Relaxed structures: Co2HfSi2

Films of Co2HfSi2 with (100) faces were cut to different thicknesses. Each has the bulk's composition, and bare surfaces. Indices refer to the conventional cell of the ordered crystal (I4/mmm). The in-plane lattice was held at the bulk's, and all atoms relaxed.

The (100) surface of Co2HfSi2 (I4/mmm), 3.7 Å film, relaxed in PBE (GPAW):
10
Lattice="9.6386 0 0 0 3.7353 0 0 0 14.8677" pbc="T T F"
Si 1.355 1.868 6.174
Si 8.284 1.868 6.174
Co 2.504 0 6.575
Co 7.135 0 6.575
Hf 4.819 1.868 7.241
Hf 0 0 7.626
Co 2.316 1.868 8.293
Co 7.323 1.868 8.293
Si 3.465 0 8.694
Si 6.174 0 8.694

The (100) surface of Co2HfSi2 (I4/mmm), 5.6 Å film, relaxed in PBE (GPAW):
15
Lattice="9.6386 0 0 0 3.7353 0 0 0 16.7353" pbc="T T F"
Si 1.215 1.868 6.343
Si 8.424 1.868 6.343
Co 2.422 0 6.53
Co 7.217 0 6.53
Hf 4.819 1.868 6.752
Hf 0 0 8.368
Si 3.608 0 8.368
Si 6.031 0 8.368
Co 2.301 1.868 8.368
Co 7.338 1.868 8.368
Hf 4.819 1.868 9.984
Co 2.422 0 10.205
Co 7.217 0 10.205
Si 1.215 1.868 10.392
Si 8.424 1.868 10.392

The (100) surface of Co2HfSi2 (I4/mmm), 7.5 Å film, relaxed in PBE (GPAW):
20
Lattice="9.6386 0 0 0 3.7353 0 0 0 18.603" pbc="T T F"
Si 1.239 1.868 6.335
Si 8.4 1.868 6.335
Co 2.458 0 6.541
Co 7.181 0 6.541
Hf 4.819 1.868 6.78
Hf 0 0 8.23
Co 2.394 1.868 8.342
Co 7.244 1.868 8.342
Si 3.646 0 8.423
Si 5.993 0 8.423
Si 1.174 1.868 10.18
Si 8.465 1.868 10.18
Co 2.425 0 10.261
Co 7.214 0 10.261
Hf 4.819 1.868 10.373
Hf 0 0 11.823
Co 2.361 1.868 12.062
Co 7.277 1.868 12.062
Si 3.58 0 12.268
Si 6.058 0 12.268

The (100) surface of Co2HfSi2 (I4/mmm), 9.3 Å film, relaxed in PBE (GPAW):
25
Lattice="9.6386 0 0 0 3.7353 0 0 0 20.4706" pbc="T T F"
Si 1.217 1.868 6.322
Si 8.421 1.868 6.322
Co 2.442 0 6.541
Co 7.197 0 6.541
Hf 4.819 1.868 6.777
Hf 0 0 8.27
Co 2.367 1.868 8.34
Co 7.272 1.868 8.34
Si 3.629 0 8.406
Si 6.01 0 8.406
Co 2.374 0 10.235
Co 7.264 0 10.235
Si 1.152 1.868 10.235
Hf 4.819 1.868 10.235
Si 8.487 1.868 10.235
Si 3.629 0 12.064
Si 6.01 0 12.064
Co 2.367 1.868 12.13
Co 7.272 1.868 12.13
Hf 0 0 12.201
Hf 4.819 1.868 13.694
Co 2.442 0 13.93
Co 7.197 0 13.93
Si 1.217 1.868 14.149
Si 8.421 1.868 14.149
